Relaxed structures: Au4AgIn2Sn

In Au4AgIn2Sn, every Ag atom was replaced by Co, Ni or Pd. Each began in the structure of Au4AgIn2Sn, and the atoms and the lattice relaxed within its symmetry.

Au4AgIn2Sn (Pmm2), unstable to distortion according to a learned potential, relaxed in PBEsol (VASP):
{"group": "Pmm2", "cell": {"a": 3.451, "b": 4.374, "c": 10.559}, "sites": [["Ag", "1b", 0, 0.5, 0.8548], ["Au", "1a", 0, 0, 0.412], ["Au", "1b", 0, 0.5, 0.5888], ["Au", "1c", 0.5, 0, 0.9137], ["Au", "1d", 0.5, 0.5, 0.0821], ["In", "1a", 0, 0, 0.1412], ["In", "1c", 0.5, 0, 0.659], ["Sn", "1d", 0.5, 0.5, 0.3485]]}

Au4AgIn2Sn (Pmm2), unstable to distortion according to a learned potential, relaxed in r2SCAN (GPAW):
{"group": "Pmm2", "cell": {"a": 3.587, "b": 4.329, "c": 10.678}, "sites": [["Ag", "1b", 0, 0.5, 0.8577], ["Au", "1a", 0, 0, 0.4044], ["Au", "1b", 0, 0.5, 0.5914], ["Au", "1c", 0.5, 0, 0.9125], ["Au", "1d", 0.5, 0.5, 0.0881], ["In", "1a", 0, 0, 0.1363], ["In", "1c", 0.5, 0, 0.6587], ["Sn", "1d", 0.5, 0.5, 0.3508]]}

Au4AgIn2Sn (Pmm2), unstable to distortion according to a learned potential, relaxed in PBE (SIESTA):
{"group": "Pmm2", "cell": {"a": 3.47, "b": 4.551, "c": 10.8}, "sites": [["Ag", "1b", 0, 0.5, 0.8537], ["Au", "1a", 0, 0, 0.4149], ["Au", "1b", 0, 0.5, 0.5879], ["Au", "1c", 0.5, 0, 0.9141], ["Au", "1d", 0.5, 0.5, 0.0801], ["In", "1a", 0, 0, 0.1436], ["In", "1c", 0.5, 0, 0.6578], ["Sn", "1d", 0.5, 0.5, 0.3479]]}

Au4CoIn2Sn (Pmm2), spin-polarized, unstable to distortion according to a learned potential, relaxed in r2SCAN (VASP):
{"group": "Pmm2", "cell": {"a": 3.48, "b": 4.333, "c": 10.472}, "sites": [["Au", "1a", 0, 0, 0.4114], ["Au", "1b", 0, 0.5, 0.6076], ["Au", "1c", 0.5, 0, 0.9066], ["Au", "1d", 0.5, 0.5, 0.0757], ["Co", "1b", 0, 0.5, 0.8614], ["In", "1a", 0, 0, 0.1358], ["In", "1c", 0.5, 0, 0.6551], ["Sn", "1d", 0.5, 0.5, 0.3463]]}

Au4CoIn2Sn (Pmm2), spin-polarized, unstable to distortion according to a learned potential, relaxed in PBE (SIESTA):
{"group": "Pmm2", "cell": {"a": 3.318, "b": 4.566, "c": 10.725}, "sites": [["Au", "1a", 0, 0, 0.4207], ["Au", "1b", 0, 0.5, 0.602], ["Au", "1c", 0.5, 0, 0.9082], ["Au", "1d", 0.5, 0.5, 0.0675], ["Co", "1b", 0, 0.5, 0.856], ["In", "1a", 0, 0, 0.1442], ["In", "1c", 0.5, 0, 0.6584], ["Sn", "1d", 0.5, 0.5, 0.3431]]}

Au4NiIn2Sn (Pmm2), unstable to distortion according to a learned potential, relaxed in PBEsol (VASP):
{"group": "Pmm2", "cell": {"a": 3.378, "b": 4.305, "c": 10.462}, "sites": [["Au", "1a", 0, 0, 0.4168], ["Au", "1b", 0, 0.5, 0.6071], ["Au", "1c", 0.5, 0, 0.9053], ["Au", "1d", 0.5, 0.5, 0.0705], ["In", "1a", 0, 0, 0.1381], ["In", "1c", 0.5, 0, 0.6573], ["Ni", "1b", 0, 0.5, 0.8618], ["Sn", "1d", 0.5, 0.5, 0.3431]]}

Au4NiIn2Sn (Pmm2), unstable to distortion according to a learned potential, relaxed in PBE (SIESTA):
{"group": "Pmm2", "cell": {"a": 3.334, "b": 4.524, "c": 10.717}, "sites": [["Au", "1a", 0, 0, 0.4203], ["Au", "1b", 0, 0.5, 0.6043], ["Au", "1c", 0.5, 0, 0.9064], ["Au", "1d", 0.5, 0.5, 0.0666], ["In", "1a", 0, 0, 0.1429], ["In", "1c", 0.5, 0, 0.6577], ["Ni", "1b", 0, 0.5, 0.8588], ["Sn", "1d", 0.5, 0.5, 0.343]]}

Au4PdIn2Sn (Pmm2), unstable to distortion according to a learned potential, relaxed in PBEsol (VASP):
{"group": "Pmm2", "cell": {"a": 3.424, "b": 4.3, "c": 10.559}, "sites": [["Au", "1a", 0, 0, 0.4134], ["Au", "1b", 0, 0.5, 0.5944], ["Au", "1c", 0.5, 0, 0.9115], ["Au", "1d", 0.5, 0.5, 0.0783], ["In", "1a", 0, 0, 0.1391], ["In", "1c", 0.5, 0, 0.6631], ["Pd", "1b", 0, 0.5, 0.8549], ["Sn", "1d", 0.5, 0.5, 0.3454]]}

Au4PdIn2Sn (Pmm2), unstable to distortion according to a learned potential, relaxed in PBE (SIESTA):
{"group": "Pmm2", "cell": {"a": 3.401, "b": 4.517, "c": 10.794}, "sites": [["Au", "1a", 0, 0, 0.4174], ["Au", "1b", 0, 0.5, 0.5925], ["Au", "1c", 0.5, 0, 0.9118], ["Au", "1d", 0.5, 0.5, 0.0754], ["In", "1a", 0, 0, 0.143], ["In", "1c", 0.5, 0, 0.6617], ["Pd", "1b", 0, 0.5, 0.8524], ["Sn", "1d", 0.5, 0.5, 0.3456]]}

Au4CoIn2Sn (Pmm2), held on the lattice of Au4AgIn2Sn, spin-polarized, relaxed in PBEsol (VASP):
{"group": "Pmm2", "cell": {"a": 3.451, "b": 4.374, "c": 10.559}, "sites": [["Au", "1a", 0, 0, 0.4162], ["Au", "1b", 0, 0.5, 0.6068], ["Au", "1c", 0.5, 0, 0.9066], ["Au", "1d", 0.5, 0.5, 0.0707], ["Co", "1b", 0, 0.5, 0.8611], ["In", "1a", 0, 0, 0.137], ["In", "1c", 0.5, 0, 0.6567], ["Sn", "1d", 0.5, 0.5, 0.3449]]}

Au4CoIn2Sn (Pmm2), held on the lattice of Au4AgIn2Sn, spin-polarized, relaxed in PBE (SIESTA):
{"group": "Pmm2", "cell": {"a": 3.47, "b": 4.552, "c": 10.801}, "sites": [["Au", "1a", 0, 0, 0.4192], ["Au", "1b", 0, 0.5, 0.6047], ["Au", "1c", 0.5, 0, 0.9066], ["Au", "1d", 0.5, 0.5, 0.0684], ["Co", "1b", 0, 0.5, 0.8599], ["In", "1a", 0, 0, 0.1403], ["In", "1c", 0.5, 0, 0.6555], ["Sn", "1d", 0.5, 0.5, 0.3454]]}
